Relaxed structures: In3Ga2P3Sb2

In In3Ga2P3Sb2, one Ga atom in 6 (next to 2 P and 2 Sb) was replaced by Al, Zn or Hg. All runs used one cell of 30 atoms, in which the atoms and the lattice relaxed.

In3Ga2P3Sb2 (Cm), relaxed in r2SCAN:
{"group": "Cm", "cell": {"a": 13.989, "b": 4.226, "c": 10.339, "beta": 119.12}, "sites": [["Ga", "2a", 0.0895, 0.5, 0.3977], ["Ga", "2a", 0.4128, 0, 0.6239], ["In", "2a", 0.194, 0, 0.763], ["In", "2a", 0.3153, 0.5, 0.2147], ["In", "2a", 0.4891, 0.5, 0.0019], ["P", "2a", 0.0122, 0, 0.2655], ["P", "2a", 0.086, 0.5, 0.6261], ["P", "2a", 0.3996, 0, 0.8455], ["Sb", "2a", 0.1997, 0, 0.0366], ["Sb", "2a", 0.3019, 0.5, 0.4751]]}

In3Ga2P3Sb2 (Cm), relaxed in revPBE0:
{"group": "Cm", "cell": {"a": 14.057, "b": 4.24, "c": 10.38, "beta": 119.11}, "sites": [["Ga", "2a", 0.0896, 0.5, 0.3979], ["Ga", "2a", 0.4127, 0, 0.6235], ["In", "2a", 0.1945, 0, 0.7646], ["In", "2a", 0.3151, 0.5, 0.2139], ["In", "2a", 0.4891, 0.5, 0.0014], ["P", "2a", 0.0114, 0, 0.2645], ["P", "2a", 0.087, 0.5, 0.6275], ["P", "2a", 0.3995, 0, 0.8456], ["Sb", "2a", 0.1994, 0, 0.0372], ["Sb", "2a", 0.3017, 0.5, 0.4739]]}

Al substituting for Ga (next to 2 P and 2 Sb) in In3Ga2P3Sb2 (Cm), 1 in 6, relaxed in r2SCAN:
30
Lattice="6.9966 -6.3428 0.0205 6.9966 6.3428 0.0205 -5.0621 0 9.0123" pbc="T T T"
P 7.619 -4.228 1.42
P 7.62 0 1.407
P 7.619 4.228 1.42
In 3.081 -2.118 2.147
In 3.081 2.118 2.147
In 10.08 0 2.168
P 3.9 -4.229 3.388
Ga 6.315 -4.228 3.42
P 3.895 0 3.387
Al 6.305 0 3.393
P 3.9 4.229 3.388
Ga 6.315 4.228 3.42
Sb 0.109 0 4.744
Sb 7.116 -2.112 4.76
Sb 7.116 2.112 4.76
Ga 2.696 -4.226 5.447
Ga 2.687 0 5.446
Ga 2.696 4.226 5.447
P 3.111 -2.113 6.639
P 3.111 2.113 6.639
P 10.103 0 6.662
In 5.609 -2.112 7.106
In -1.395 0 7.09
In 5.609 2.112 7.106
Sb -0.674 -2.116 8.694
Sb 6.327 0 8.717
Sb -0.674 2.116 8.694
In 2.098 -2.118 9.012
In -4.898 0 8.998
In 2.098 2.118 9.012

Al substituting for Ga (next to 2 P and 2 Sb) in In3Ga2P3Sb2 (Cm), 1 in 6, relaxed in PBEsol:
30
Lattice="6.9762 -6.3046 0.0213 6.9762 6.3046 0.0213 -5.0463 0 8.9887" pbc="T T T"
P 7.596 -4.203 1.415
P 7.6 0 1.398
P 7.596 4.203 1.415
In 3.064 -2.105 2.146
In 3.064 2.105 2.146
In 10.043 0 2.171
P 3.886 -4.203 3.381
Ga 6.287 -4.203 3.403
P 3.876 0 3.38
Al 6.277 0 3.374
P 3.886 4.203 3.381
Ga 6.287 4.203 3.403
Sb 7.105 -2.1 4.747
Sb 0.114 0 4.731
Sb 7.105 2.1 4.747
Ga 2.696 -4.2 5.442
Ga 2.683 0 5.442
Ga 2.696 4.2 5.442
P 3.103 -2.101 6.625
P 10.073 0 6.649
P 3.103 2.101 6.625
In 5.592 -2.098 7.077
In -1.393 0 7.063
In 5.592 2.098 7.077
Sb -0.667 -2.104 8.68
Sb 6.313 0 8.705
Sb -0.667 2.104 8.68
In 2.1 -2.107 8.987
In -4.876 0 8.973
In 2.1 2.107 8.987

Al substituting for Ga (next to 2 P and 2 Sb) in In3Ga2P3Sb2 (Cm), 1 in 6, relaxed in revPBE0:
30
Lattice="7.0283 -6.3621 0.0236 7.0283 6.3621 0.0236 -5.0812 0 9.0518" pbc="T T T"
P 7.657 -4.242 1.429
P 7.654 0 1.42
P 7.657 4.242 1.429
In 3.098 -2.123 2.147
In 3.098 2.123 2.147
In 10.125 0 2.172
P 3.913 -4.242 3.395
Ga 6.343 -4.24 3.44
P 3.913 0 3.394
Al 6.334 0 3.415
P 3.913 4.242 3.395
Ga 6.343 4.24 3.44
Sb 7.146 -2.116 4.792
Sb 0.111 0 4.772
Sb 7.146 2.116 4.792
Ga 2.71 -4.24 5.472
Ga 2.705 0 5.471
Ga 2.71 4.24 5.472
P 3.134 -2.12 6.68
P 10.159 0 6.706
P 3.134 2.12 6.68
In 5.637 -2.118 7.145
In -1.396 0 7.125
In 5.637 2.118 7.145
Sb -0.668 -2.122 8.729
Sb -0.668 2.122 8.729
Sb 6.362 0 8.756
In -4.92 0 9.041
In 2.107 -2.124 9.06
In 2.107 2.124 9.06

Al substituting for Ga (next to 2 P and 2 Sb) in In3Ga2P3Sb2 (Cm), 1 in 6, relaxed in HSE06:
30
Lattice="6.9995 -6.3361 0.0235 6.9995 6.3361 0.0235 -5.0603 0 9.0154" pbc="T T T"
P 7.625 -4.224 1.422
P 7.623 0 1.412
P 7.625 4.224 1.422
In 3.083 -2.115 2.141
In 3.083 2.115 2.141
In 10.082 0 2.167
P 3.897 -4.224 3.384
Ga 6.316 -4.223 3.425
P 3.895 0 3.382
Al 6.306 0 3.399
P 3.897 4.224 3.384
Ga 6.316 4.223 3.425
Sb 7.119 -2.107 4.77
Sb 0.112 0 4.751
Sb 7.119 2.107 4.77
Ga 2.699 -4.222 5.453
Ga 2.693 0 5.452
Ga 2.699 4.222 5.453
P 3.121 -2.111 6.652
P 10.116 0 6.678
P 3.121 2.111 6.652
In 5.615 -2.109 7.114
In -1.389 0 7.095
In 5.615 2.109 7.114
Sb -0.666 -2.114 8.696
Sb 6.336 0 8.724
Sb -0.666 2.114 8.696
In 2.101 -2.116 9.022
In -4.898 0 9.004
In 2.101 2.116 9.022

Zn substituting for Ga (next to 2 P and 2 Sb) in In3Ga2P3Sb2 (Cm), 1 in 6, relaxed in r2SCAN:
30
Lattice="7.0331 -6.2114 0.046 7.0331 6.2114 0.046 -5.0559 0 9.081" pbc="T T T"
P 7.654 -4.131 1.473
P 7.677 0 1.469
P 7.654 4.131 1.473
In 3.073 -2.055 2.202
In 10.116 0 2.224
In 3.073 2.055 2.202
P 3.936 -4.139 3.447
Zn 6.284 0 3.374
P 3.936 4.139 3.447
Ga 6.345 -4.113 3.474
P 3.915 0 3.454
Ga 6.345 4.113 3.474
Sb 7.191 -2.014 4.826
Sb 0.135 0 4.812
Sb 7.191 2.014 4.826
Ga 2.721 -4.128 5.507
Ga 2.73 0 5.496
Ga 2.721 4.128 5.507
P 3.17 -2.069 6.723
P 3.17 2.069 6.723
P 10.175 0 6.774
In 5.677 -2.081 7.129
In -1.399 0 7.116
In 5.677 2.081 7.129
Sb -0.625 -2.068 8.816
Sb 6.402 0 8.844
Sb -0.625 2.068 8.816
In 2.174 -2.045 9.102
In -4.889 0 9.067
In 2.174 2.045 9.102

Zn substituting for Ga (next to 2 P and 2 Sb) in In3Ga2P3Sb2 (Cm), 1 in 6, relaxed in PBEsol:
30
Lattice="6.999 -6.1734 0.0474 6.999 6.1734 0.0474 -5.0294 0 9.0382" pbc="T T T"
P 7.616 -4.105 1.465
P 7.637 0 1.468
P 7.616 4.105 1.465
In 3.049 -2.044 2.198
In 10.062 0 2.224
In 3.049 2.044 2.198
Zn 6.243 0 3.347
P 3.915 -4.113 3.434
P 3.899 0 3.439
P 3.915 4.113 3.434
Ga 6.313 -4.085 3.459
Ga 6.313 4.085 3.459
Sb 7.161 -1.987 4.793
Sb 0.142 0 4.785
Sb 7.161 1.987 4.793
Ga 2.709 -4.103 5.487
Ga 2.722 0 5.478
Ga 2.709 4.103 5.487
P 3.157 -2.057 6.696
P 10.125 0 6.748
P 3.157 2.057 6.696
In 5.656 -2.071 7.092
In -1.389 0 7.079
In 5.656 2.071 7.092
Sb -0.617 -2.055 8.783
Sb 6.371 0 8.811
Sb -0.617 2.055 8.783
In -4.861 0 9.022
In 2.172 -2.032 9.058
In 2.172 2.032 9.058

Zn substituting for Ga (next to 2 P and 2 Sb) in In3Ga2P3Sb2 (Cm), 1 in 6, relaxed in HSE06:
30
Lattice="7.0392 -6.2235 0.0429 7.0392 6.2235 0.0429 -5.0643 0 9.0737" pbc="T T T"
P 7.66 -4.138 1.464
P 7.691 0 1.456
P 7.66 4.138 1.464
In 3.072 -2.06 2.187
In 10.128 0 2.205
In 3.072 2.06 2.187
P 3.933 -4.146 3.431
P 3.901 0 3.438
Zn 6.285 0 3.367
P 3.933 4.146 3.431
Ga 6.346 -4.121 3.466
Ga 6.346 4.121 3.466
Sb 7.197 -2.024 4.828
Sb 0.13 0 4.811
Sb 7.197 2.024 4.828
Ga 2.723 -4.136 5.502
Ga 2.726 0 5.491
Ga 2.723 4.136 5.502
P 3.176 -2.072 6.722
P 3.176 2.072 6.722
P 10.189 0 6.77
In 5.68 -2.085 7.13
In -1.401 0 7.117
In 5.68 2.085 7.13
Sb -0.625 -2.071 8.807
Sb 6.412 0 8.83
Sb -0.625 2.071 8.807
In 2.166 -2.05 9.093
In -4.899 0 9.061
In 2.166 2.05 9.093

Hg substituting for Ga (next to 2 P and 2 Sb) in In3Ga2P3Sb2 (Cm), 1 in 6, relaxed in r2SCAN:
30
Lattice="7.0812 -6.2396 0.0423 7.0812 6.2396 0.0423 -5.0956 0 9.1084" pbc="T T T"
P 7.848 0 1.354
P 7.683 -4.138 1.464
P 7.683 4.138 1.464
In 3.057 -2.094 2.184
In 10.257 0 2.203
In 3.057 2.094 2.184
Hg 6.247 0 3.284
P 3.97 -4.153 3.453
Ga 6.385 -4.127 3.473
P 3.76 0 3.453
Ga 6.385 4.127 3.473
P 3.97 4.153 3.453
Sb 0.108 0 4.846
Sb 7.271 -2.091 4.911
Sb 7.271 2.091 4.911
Ga 2.773 -4.143 5.528
Ga 2.709 0 5.549
Ga 2.773 4.143 5.528
P 3.218 -2.08 6.738
P 3.218 2.08 6.738
P 10.251 0 6.79
In 5.724 -2.101 7.206
In -1.423 0 7.162
In 5.724 2.101 7.206
Sb 6.477 0 8.847
Sb -0.637 -2.053 8.851
Sb -0.637 2.053 8.851
In 2.171 -2.067 9.094
In -4.921 0 9.093
In 2.171 2.067 9.094

Hg substituting for Ga (next to 2 P and 2 Sb) in In3Ga2P3Sb2 (Cm), 1 in 6, relaxed in PBEsol:
30
Lattice="7.0449 -6.2013 0.0447 7.0449 6.2013 0.0447 -5.0661 0 9.0656" pbc="T T T"
P 7.807 0 1.356
P 7.642 -4.112 1.456
P 7.642 4.112 1.456
In 3.033 -2.084 2.181
In 10.203 0 2.204
In 3.033 2.084 2.181
Hg 6.208 0 3.259
P 3.948 -4.127 3.441
P 3.745 0 3.438
P 3.948 4.127 3.441
Ga 6.351 -4.097 3.459
Ga 6.351 4.097 3.459
Sb 0.118 0 4.818
Sb 7.235 -2.062 4.882
Sb 7.235 2.062 4.882
Ga 2.759 -4.119 5.509
Ga 2.702 0 5.533
Ga 2.759 4.119 5.509
P 3.206 -2.069 6.71
P 3.206 2.069 6.71
P 10.197 0 6.766
In -1.412 0 7.121
In 5.702 -2.094 7.172
In 5.702 2.094 7.172
Sb -0.628 -2.036 8.82
Sb 6.445 0 8.814
Sb -0.628 2.036 8.82
In -4.89 0 9.049
In 2.169 -2.053 9.052
In 2.169 2.053 9.052

Hg substituting for Ga (next to 2 P and 2 Sb) in In3Ga2P3Sb2 (Cm), 1 in 6, relaxed in HSE06:
30
Lattice="7.0827 -6.2506 0.04 7.0827 6.2506 0.04 -5.0995 0 9.0997" pbc="T T T"
P 7.835 0 1.36
P 7.688 -4.147 1.454
P 7.688 4.147 1.454
In 3.06 -2.092 2.172
In 10.25 0 2.185
In 3.06 2.092 2.172
Hg 6.269 0 3.324
P 3.96 -4.161 3.434
P 3.775 0 3.437
P 3.96 4.161 3.434
Ga 6.38 -4.14 3.462
Ga 6.38 4.14 3.462
Sb 0.105 0 4.842
Sb 7.269 -2.112 4.911
Sb 7.269 2.112 4.911
Ga 2.772 -4.149 5.521
Ga 2.709 0 5.535
Ga 2.772 4.149 5.521
P 3.218 -2.082 6.735
P 3.218 2.082 6.735
P 10.256 0 6.782
In 5.72 -2.105 7.201
In -1.423 0 7.157
In 5.72 2.105 7.201
Sb -0.637 -2.057 8.839
Sb 6.478 0 8.831
Sb -0.637 2.057 8.839
In 2.164 -2.067 9.089
In -4.927 0 9.083
In 2.164 2.067 9.089
